Relaxed structures: Mg2SiO4

In Mg2SiO4, one Si atom in 4 was replaced by Be or Ir. All runs used one cell of 28 atoms, in which the atoms and the lattice relaxed.

Be substituting for Si in Mg2SiO4 (Fd-3m), 1 in 4, spin-polarized, relaxed in r2SCAN:
{"group": "P-4m2", "cell": {"a": 5.697, "c": 8.091}, "sites": [["Be", "1a", 0, 0, 0], ["Mg", "4j", 0, 0.2521, 0.6246], ["Mg", "4k", 0.2511, 0.5, 0.8727], ["O", "4j", 0, 0.2413, 0.8777], ["O", "4j", 0, 0.2619, 0.3674], ["O", "4k", 0.2377, 0.5, 0.1284], ["O", "4k", 0.2625, 0.5, 0.6179], ["Si", "1c", 0.5, 0.5, 0.5], ["Si", "2g", 0, 0.5, 0.2467]]}

Be substituting for Si in Mg2SiO4 (Fd-3m), 1 in 4, spin-polarized, relaxed in PBEsol:
{"group": "P-4m2", "cell": {"a": 5.703, "c": 8.116}, "sites": [["Be", "1a", 0, 0, 0], ["Mg", "4j", 0, 0.2507, 0.6262], ["Mg", "4k", 0.2475, 0.5, 0.8741], ["O", "4j", 0, 0.2406, 0.877], ["O", "4j", 0, 0.2623, 0.3693], ["O", "4k", 0.2389, 0.5, 0.1298], ["O", "4k", 0.262, 0.5, 0.6186], ["Si", "1c", 0.5, 0.5, 0.5], ["Si", "2g", 0, 0.5, 0.2488]]}

Be substituting for Si in Mg2SiO4 (Fd-3m), 1 in 4, spin-polarized, relaxed in r2SCAN+rVV10:
{"group": "P-4m2", "cell": {"a": 5.685, "c": 8.074}, "sites": [["Be", "1a", 0, 0, 0], ["Mg", "4j", 0, 0.252, 0.6246], ["Mg", "4k", 0.251, 0.5, 0.8728], ["O", "4j", 0, 0.2412, 0.8777], ["O", "4j", 0, 0.2617, 0.3676], ["O", "4k", 0.238, 0.5, 0.1282], ["O", "4k", 0.2622, 0.5, 0.6181], ["Si", "1c", 0.5, 0.5, 0.5], ["Si", "2g", 0, 0.5, 0.2467]]}

Ir substituting for Si in Mg2SiO4 (Fd-3m), 1 in 4, spin-polarized, relaxed in r2SCAN:
{"group": "P-4m2", "cell": {"a": 5.734, "c": 8.328}, "sites": [["Ir", "1a", 0, 0, 0], ["Mg", "4j", 0, 0.2553, 0.6153], ["Mg", "4k", 0.2546, 0.5, 0.8671], ["O", "4j", 0, 0.2589, 0.8517], ["O", "4j", 0, 0.2647, 0.3688], ["O", "4k", 0.2337, 0.5, 0.1285], ["O", "4k", 0.2651, 0.5, 0.6158], ["Si", "1c", 0.5, 0.5, 0.5], ["Si", "2g", 0, 0.5, 0.2502]]}

Ir substituting for Si in Mg2SiO4 (Fd-3m), 1 in 4, spin-polarized, relaxed in PBEsol:
{"group": "P-4m2", "cell": {"a": 5.741, "c": 8.342}, "sites": [["Ir", "1a", 0, 0, 0], ["Mg", "4j", 0, 0.2552, 0.6154], ["Mg", "4k", 0.2544, 0.5, 0.8678], ["O", "4j", 0, 0.2578, 0.8521], ["O", "4j", 0, 0.2643, 0.3691], ["O", "4k", 0.2342, 0.5, 0.1279], ["O", "4k", 0.2646, 0.5, 0.6164], ["Si", "1c", 0.5, 0.5, 0.5], ["Si", "2g", 0, 0.5, 0.2499]]}

Ir substituting for Si in Mg2SiO4 (Fd-3m), 1 in 4, spin-polarized, relaxed in r2SCAN+rVV10:
{"group": "P-4m2", "cell": {"a": 5.72, "c": 8.312}, "sites": [["Ir", "1a", 0, 0, 0], ["Mg", "4j", 0, 0.2553, 0.6153], ["Mg", "4k", 0.2546, 0.5, 0.8674], ["O", "4j", 0, 0.259, 0.8515], ["O", "4j", 0, 0.2644, 0.3689], ["O", "4k", 0.2338, 0.5, 0.128], ["O", "4k", 0.2648, 0.5, 0.6161], ["Si", "1c", 0.5, 0.5, 0.5], ["Si", "2g", 0, 0.5, 0.25]]}
